Relaxed structures: MgCd2Zn3S6

One point defect at a time was put into MgCd2Zn3S6: Zn vacancy (site 1 of 3); Zn-on-Cd antisite (site 1 of 2); F interstitial. The perfect cell has 36 atoms. Its lattice was held, and the atoms relaxed.

A neutral Zn vacancy (site 1 of 3) in MgCd2Zn3S6 (Cm), 36-atom cell, spin-polarized, relaxed in r2SCAN:
35
Lattice="-7.3029 -5.9136 -0.0032 -7.3029 5.9136 -0.0032 2.5175 0 -9.1423" pbc="T T T"
Zn -0.894 -1.948 -8.554
Zn -8.197 -0.024 -8.557
Zn -0.913 1.971 -8.553
Zn -4.232 0.004 -8.105
Zn -4.232 3.938 -8.105
S -2.938 -1.811 -7.45
S -10.241 -0.16 -7.454
S -3.032 1.971 -7.492
S -6.448 -3.942 -7.114
S -6.362 0.006 -7.092
S -6.362 3.936 -7.092
Mg -6.563 -1.995 -5.719
Mg 0.74 0.023 -5.716
Mg -6.584 1.971 -5.686
Zn -2.657 -1.964 -5.16
Zn -9.96 -0.007 -5.163
Zn -2.625 1.971 -5.171
S -8.788 1.971 -4.567
S -8.764 -1.98 -4.534
S -1.461 0.009 -4.53
S -4.735 -1.995 -4.084
S -12.038 0.024 -4.087
S -4.719 1.971 -4.112
Cd -4.944 -0.002 -2.568
Cd -4.944 3.944 -2.568
Cd -5.013 -3.942 -2.49
Cd -8.386 -2.039 -1.995
Cd -1.083 0.068 -1.992
Cd -8.467 1.971 -2.039
S -7.099 0.008 -1.267
S -7.099 3.935 -1.267
S -7.08 -3.942 -1.084
S -10.565 -1.978 -0.71
S -3.262 0.007 -0.707
S -10.577 1.971 -0.66

A neutral Zn vacancy (site 1 of 3) in MgCd2Zn3S6 (Cm), 36-atom cell, spin-polarized, relaxed in PBEsol (doubtful):
35
Lattice="-7.2619 -5.8755 -0.001 -7.2619 5.8755 -0.001 2.5062 0 -9.0724" pbc="T T T"
Zn -0.9 -1.932 -8.48
Zn -8.162 -0.027 -8.481
Zn -0.897 1.959 -8.457
Zn -4.186 -0.012 -8.03
Zn -4.186 3.929 -8.03
S -2.945 -1.856 -7.415
S -10.207 -0.103 -7.416
S -3.015 1.959 -7.432
S -6.348 -3.917 -7.101
S -6.319 0.002 -7.048
S -6.319 3.915 -7.048
Mg -6.542 -2.006 -5.683
Mg 0.72 0.048 -5.682
Mg -6.555 1.959 -5.638
Zn -2.643 -1.947 -5.14
Zn -9.905 -0.011 -5.141
Zn -2.608 1.959 -5.125
S -8.728 -1.966 -4.48
S -1.466 0.007 -4.479
S -8.753 1.959 -4.518
S -4.689 1.959 -4.064
S -4.704 -1.981 -4.046
S -11.966 0.023 -4.047
Cd -5.003 -3.917 -2.476
Cd -4.913 -0.006 -2.542
Cd -4.913 3.923 -2.542
Cd -8.329 -2.044 -1.971
Cd -1.067 0.086 -1.97
Cd -8.419 1.959 -2.016
S -7.056 0.003 -1.257
S -7.056 3.914 -1.257
S -7.018 -3.917 -1.04
S -10.499 -1.971 -0.701
S -3.237 0.013 -0.7
S -10.518 1.959 -0.663

A neutral Zn-on-Cd antisite (site 1 of 2) in MgCd2Zn3S6 (Cm), 36-atom cell, relaxed in r2SCAN:
36
Lattice="-7.3029 -5.9136 -0.0032 -7.3029 5.9136 -0.0032 2.5175 0 -9.1423" pbc="T T T"
Zn -0.916 -1.978 -8.574
Zn -8.219 0.007 -8.577
Zn -0.903 1.971 -8.548
Zn -4.207 -3.942 -8.129
Zn -4.234 0 -8.086
Zn -4.234 3.943 -8.086
S -3.03 -1.97 -7.473
S -10.333 -0.001 -7.476
S -3.025 1.971 -7.488
S -6.351 -3.942 -7.099
S -6.383 -0.006 -7.082
S -6.383 3.949 -7.082
Mg -6.56 -1.987 -5.653
Mg -6.572 1.971 -5.68
Mg 0.742 0.016 -5.65
Zn -2.652 1.971 -5.168
Zn -2.68 -1.996 -5.139
Zn -9.983 0.025 -5.142
S -8.793 -1.961 -4.561
S -1.49 -0.01 -4.558
S -8.769 1.971 -4.56
S -4.726 1.971 -4.08
S -4.738 -2.098 -3.983
S -12.041 0.127 -3.986
Zn -4.923 -3.942 -2.526
Cd -4.926 -0.026 -2.543
Cd -4.926 3.968 -2.543
Cd -8.389 -1.996 -2.033
Cd -1.086 0.025 -2.03
Cd -8.466 1.971 -2.024
S -6.943 -3.942 -1.332
S -7.09 0.011 -1.252
S -7.09 3.932 -1.252
S -10.663 1.971 -0.77
S -10.534 -1.978 -0.683
S -3.232 0.007 -0.68

A neutral Zn-on-Cd antisite (site 1 of 2) in MgCd2Zn3S6 (Cm), 36-atom cell, relaxed in PBEsol:
36
Lattice="-7.2619 -5.8755 -0.001 -7.2619 5.8755 -0.001 2.5062 0 -9.0724" pbc="T T T"
Zn -0.909 -1.965 -8.511
Zn -8.171 0.006 -8.512
Zn -0.897 1.959 -8.487
Zn -4.177 -3.917 -8.067
Zn -4.203 0 -8.026
Zn -4.203 3.917 -8.026
S -3.009 -1.957 -7.416
S -10.271 -0.002 -7.417
S -3.004 1.959 -7.431
S -6.309 -3.917 -7.056
S -6.341 -0.007 -7.04
S -6.341 3.924 -7.04
Mg -6.523 -1.974 -5.603
Mg 0.739 0.015 -5.602
Mg -6.536 1.959 -5.63
Zn -2.663 -1.981 -5.094
Zn -9.925 0.023 -5.095
Zn -2.632 1.959 -5.123
S -8.75 -1.948 -4.514
S -1.488 -0.01 -4.513
S -8.728 1.959 -4.511
S -4.691 1.959 -4.037
S -4.704 -2.084 -3.942
S -11.966 0.125 -3.943
Zn -4.894 -3.917 -2.502
Cd -4.901 -0.025 -2.523
Cd -4.901 3.942 -2.523
Cd -8.344 -1.984 -2.01
Cd -1.082 0.025 -2.009
Cd -8.42 1.959 -2
S -6.906 -3.917 -1.324
S -7.051 0.01 -1.248
S -7.051 3.907 -1.248
S -10.602 1.959 -0.76
S -10.477 -1.965 -0.681
S -3.215 0.007 -0.68

A neutral F interstitial in MgCd2Zn3S6 (Cm), 36-atom cell, relaxed in r2SCAN:
37
Lattice="-7.3029 -5.9136 -0.0032 -7.3029 5.9136 -0.0032 2.5175 0 -9.1423" pbc="T T T"
Zn -0.952 -1.971 -8.577
Zn -8.144 0.021 -8.494
Zn -0.841 1.95 -8.491
Zn -4.188 3.942 -8.151
Zn -4.301 -3.975 -8.031
Zn -4.301 0.032 -8.031
S -3.074 -1.971 -7.489
S -10.311 -0.006 -7.512
S -3.008 1.977 -7.509
S -6.336 3.942 -7.295
S -6.387 -4.074 -6.951
S -6.387 0.131 -6.951
Mg -6.58 -1.971 -5.715
Mg 0.706 -0.34 -5.474
Mg -6.597 2.311 -5.477
Zn -2.696 -1.971 -5.153
Zn -9.941 -0.019 -5.204
Zn -2.638 1.99 -5.201
S -8.771 -1.971 -4.563
S -1.576 0.031 -4.571
S -8.879 1.94 -4.574
F -6.765 3.942 -4.415
S -4.774 -1.971 -4.065
S -11.929 0.061 -4.046
S -4.626 1.91 -4.043
Cd -4.905 3.942 -2.599
Cd -4.973 -3.929 -2.503
Cd -4.973 -0.013 -2.503
Cd -1.147 -0.037 -2.075
Cd -8.45 2.008 -2.078
Cd -8.46 -1.971 -2.028
S -7.046 3.942 -1.289
S -7.132 -3.96 -1.22
S -7.132 0.017 -1.22
S -3.264 0.007 -0.675
S -10.567 1.965 -0.678
S -10.555 -1.971 -0.62

A neutral F interstitial in MgCd2Zn3S6 (Cm), 36-atom cell, relaxed in PBEsol:
37
Lattice="-7.2619 -5.8755 -0.001 -7.2619 5.8755 -0.001 2.5062 0 -9.0724" pbc="T T T"
Zn -0.949 -1.959 -8.516
Zn -8.096 0.024 -8.427
Zn -0.834 1.935 -8.426
Zn -4.155 3.917 -8.097
Zn -4.267 -3.948 -7.972
Zn -4.267 0.031 -7.972
S -10.249 -0.006 -7.453
S -2.987 1.965 -7.452
S -3.054 -1.959 -7.431
S -6.293 3.917 -7.254
S -6.343 -4.057 -6.902
S -6.343 0.139 -6.902
Mg -6.545 -1.959 -5.67
Mg 0.698 -0.329 -5.44
Mg -6.564 2.287 -5.441
Zn -9.889 -0.024 -5.155
Zn -2.627 1.983 -5.154
Zn -2.678 -1.959 -5.107
S -8.729 -1.959 -4.512
S -1.576 0.034 -4.526
S -8.838 1.925 -4.527
F -6.753 3.917 -4.379
S -4.742 -1.959 -4.024
S -11.864 0.052 -3.999
S -4.602 1.906 -3.998
Cd -4.859 3.917 -2.559
Cd -4.945 -3.905 -2.485
Cd -4.945 -0.012 -2.485
Cd -1.14 -0.036 -2.054
Cd -8.402 1.995 -2.055
Cd -8.405 -1.959 -2.002
S -7.004 3.917 -1.291
S -7.089 -3.936 -1.215
S -7.089 0.019 -1.215
S -3.245 0.007 -0.674
S -10.507 1.951 -0.675
S -10.487 -1.959 -0.607
